Monoclinic SrLaZn2Si2 from first principles

SrLaZn2Si2 was derived from SrLaZn2Si2 (P-3m1) by rearranging the Sr and La atoms into a pattern of space group C2/m.

How was it computed?
The geometry is from r2SCAN (VASP, 450 eV cutoff) under symmetry constraints. Values from PBEsol (VASP) and the machine-learned potential PET-OMat-S follow a separate relaxation.

Computing times, on virtual CPUs of a shared Intel Xeon server
Method | k-points | One run
r2SCAN (VASP) | 5×5×4 | 9.9 min on 16 CPUs
PBEsol (VASP) | 5×5×4 | 3.7 min on 16 CPUs
PET-OMat-S | n/a | under 1 s on 1 CPU
One run is the wall time to compute the 24-atom cell from scratch, at fixed geometry with those k-points, plus any analysis of its bands, orbitals and charges, which differs between methods.

The density of states is a broadened average over interpolated bands, and can be 20% or more from the value at the Fermi level itself.

Where are the atoms?
data_SrLaZn2Si2
_symmetry_space_group_name_H-M 'C2/m'
_symmetry_Int_Tables_number 12
_cell_length_a 14.66
_cell_length_b 8.459
_cell_length_c 8.939
_cell_angle_alpha 90
_cell_angle_beta 90.01
_cell_angle_gamma 90
loop_
_atom_site_label
_atom_site_fract_x
_atom_site_fract_y
_atom_site_fract_z
Si1 0.4168 0.247 0.2501
Si2 0.1675 0 0.2604
Si3 0.6651 0 0.2573
Zn1 0.0831 0.2493 0.2569
Zn2 0.1666 0 0.7406
Zn3 0.3335 0 0.2584
Sr1 0 0 0
Sr2 0.25 0.25 0
La1 0 0.5 0
Sr3 0 0 0.5
La2 0.25 0.25 0.5
La3 0 0.5 0.5

What does the calculation predict?
Property | r2SCAN | PBEsol | PET-OMat-S
Formation energy (eV/atom) | −0.610 | −0.547 | −0.534
Volume per atom (Å³) | 23.09 | 22.35 | 23.31
Bulk modulus (GPa) | n/a | n/a | 62
Density of states within 0.4 eV of E_F (states/eV per atom) | 0.42 | 0.47 | n/a

It has no band gap in r2SCAN, and the states at the Fermi level are mainly La d and Zn p. r2SCAN in the program GPAW has no result, as it didn't converge within the allowed steps. PBEsol in the program GPAW has no result, as it didn't converge within the allowed steps.

What is known of its stability?
At 0 K, PET-OMat-S finds no imaginary vibration at the zone centre. In r2SCAN another ordering, of space group P-3m1, lies 16 meV/atom lower.